Computed properties of NaVNiAs2 (I-4m2)

This crystal was modelled from SrVNiAs2 (I-4m2) by replacing Sr by Na.

Method
PBEsol: plane-wave DFT (our DFT code), gave the structure
HSE06: hybrid DFT (VASP), at the PBEsol geometry
MACE-MPA-0: machine-learned potential, relaxed for itself

Computing times, on virtual CPUs of a shared Intel Xeon server
Method | k-points | One run
PBEsol (our DFT code) | 9×9×9 | 72 s on 1 CPU
r2SCAN (our DFT code) | 9×9×9 | 53 s on 1 CPU
HSE06 (VASP) | 8×8×8 | not given
MACE-MPA-0 | n/a | under 1 s on 1 CPU
PBEsol+DMFT (w2dynamics) | 12×12×12 | not given
One run is the wall time to compute the 5-atom cell from scratch, at fixed geometry with those k-points, plus any analysis of its bands, orbitals and charges, which differs between methods. HSE06 (VASP) takes its exact exchange from every second k-point along each axis. DMFT's k-points and times are for primitive cells, which can have fewer atoms, and one run covers its bands and all the iterations of its loop.

The properties listed below are for a state with no moment on Ni. HSE06 tends to make a metal's bands too wide and its moments too large, so a GGA is often nearer to measurement. The density of states is a broadened average over interpolated bands, and can be 20% or more from the value at the Fermi level itself.

Structure
The crystal is tetragonal (I-4m2). Its primitive cell in fractional coordinates:
a, b, c = 3.83, 3.83, 6.586 Å; α, β, γ = 106.9°, 73.1°, 90°
V 0.25 0.25 0.5
Ni 0.75 0.75 0.5
As 0.3677 0.6323 0.2647
As 0.6323 0.3677 0.7353
Na 0 0 0

Stability
At 0 K, PBEsol finds no imaginary vibration at the zone centre.

Properties
Property | Method and value
Formation energy (eV/atom) | PBEsol gives −0.407, MACE-MPA-0 gives −0.407
Volume per atom (Å³) | PBEsol gives 17.61, MACE-MPA-0 gives 18.67
Bulk modulus (GPa) | PBEsol gives 44, MACE-MPA-0 gives 33
Density of states at E_F (states/eV per atom) | PBEsol gives 0.50, HSE06 gives 0.16
Shear modulus (GPa) | PBEsol gives 18, MACE-MPA-0 gives 13
Debye temperature from elasticity (K) | PBEsol gives 236, MACE-MPA-0 gives 205

It has no band gap in PBEsol, and the states at the Fermi level are mainly V d and Ni d. It has none in HSE06 either. The hybrid HSE06 in our DFT code has no result, as its electronic state failed the program's own checks. The hybrid HISS in our DFT code has no result, as its electronic state failed the program's own checks. Dynamical mean-field theory (PBEsol+DMFT in w2dynamics; U = 8.5 eV and J = 0.93 eV on Ni d; U = 4.9 eV and J = 0.64 eV on V d; a static U of 2 eV on As p) describes the paramagnet at 600 K. Such results depend on U and J, and some true Mott insulators stay metals. The paramagnet is a Fermi liquid. It has a mass enhancement of 1.4 and no large unscreened d moment.